Relaxed structures: PrNiO3

In PrNiO3, a fraction x of the Ni atoms was replaced by Al. Every composition used one cell of 10 atoms with 2 of these sites, and the atoms and the lattice relaxed.

PrNiO3 (R-3c), spin-polarized, relaxed in PBEsol+U (doubtful):
{"group": "R-3c", "cell": {"a": 5.514, "c": 12.738}, "sites": [["Ni", "6b", 0, 0, 0], ["O", "18e", 0, 0.4074, 0.25], ["Pr", "6a", 0, 0, 0.25]]}

Pr2AlNiO6 (R-3), spin-polarized, unstable to distortion according to a learned potential, relaxed in PBEsol (doubtful):
{"group": "R-3", "cell": {"a": 5.395, "c": 12.791}, "sites": [["Al", "3a", 0, 0, 0], ["Ni", "3b", 0, 0, 0.5], ["O", "18f", 0.0113, 0.5872, 0.7488], ["Pr", "6c", 0, 0, 0.2511]]}

Pr2AlNiO6 (R-3), spin-polarized, unstable to distortion according to a learned potential, relaxed in r2SCAN:
{"group": "R-3", "cell": {"a": 5.419, "c": 12.866}, "sites": [["Al", "3a", 0, 0, 0], ["Ni", "3b", 0, 0, 0.5], ["O", "18f", 0.0118, 0.5815, 0.7491], ["Pr", "6c", 0, 0, 0.2491]]}

PrAlO3 (R-3c), spin-polarized, relaxed in r2SCAN:
{"group": "R-3c", "cell": {"a": 5.335, "c": 12.906}, "sites": [["Al", "6b", 0, 0, 0], ["O", "18e", 0, 0.458, 0.25], ["Pr", "6a", 0, 0, 0.25]]}
